Cu5Si (P-62m)

The starting structure is a calculated one from the Alexandria database (agm003203699).

How was it computed?
Our DFT code relaxed the cell in r2SCAN, with our DFT code's soft PAW datasets, plane waves to 500 eV, Gaussian smearing of 0.1 eV. A copy was also relaxed with PBEsol (our DFT code) and the machine-learned potential PET-OMAD-S.

Computing times, on virtual CPUs of a shared AMD EPYC server
Method | k-points | One run
r2SCAN (our DFT code) | 10×10×10 | 62 s on 1 CPU
r2SCAN (VASP) | 10×10×10 | not given
PBEsol (our DFT code) | 10×10×10 | 47 s on 1 CPU
r2SCAN (our DFT code, second run) | 10×10×10 | 38 s on 1 CPU
HSE06 (our DFT code) | 10×10×10 | 59 s on 8 CPUs
HSE12s (our DFT code) | 10×10×10 | 58 s on 8 CPUs
PET-OMAD-S | n/a | under 1 s on 1 CPU
One run is the wall time to compute the 6-atom cell from scratch, at fixed geometry with those k-points, plus any analysis of its bands, orbitals and charges, which differs between methods.

The density of states is a broadened average over interpolated bands, and can be 20% or more from the value at the Fermi level itself.

Where are the atoms?
The crystal is hexagonal (P-62m). Its primitive cell in extended XYZ format, in Å:
6
Lattice="4.404 0 0 -2.202 3.814 0 0 0 4.1132" pbc="T T T"
Si 0 0 0
Cu 0 2.543 0
Cu 2.202 1.271 0
Cu 1.439 0 2.057
Cu 1.483 2.568 2.057
Cu -0.719 1.246 2.057

What does the calculation predict?
Formation energy (eV/atom): r2SCAN gives −0.051, PBEsol gives −0.089, PET-OMAD-S gives −0.098
Volume per atom (Å³): r2SCAN gives 11.51, PBEsol gives 11.42, PET-OMAD-S gives 11.43
Bulk modulus (GPa): PBEsol gives 170, PET-OMAD-S gives 145
Density of states at E_F (states/eV per atom): r2SCAN gives 0.31, PBEsol gives 0.32
Highest phonon at Γ (cm⁻¹): PBEsol gives 303, PET-OMAD-S gives 289

It has no band gap in r2SCAN. It has none in HSE06 or HSE12s either.

What is known of its stability?
At 0 K, PBEsol finds no imaginary vibration at the zone centre.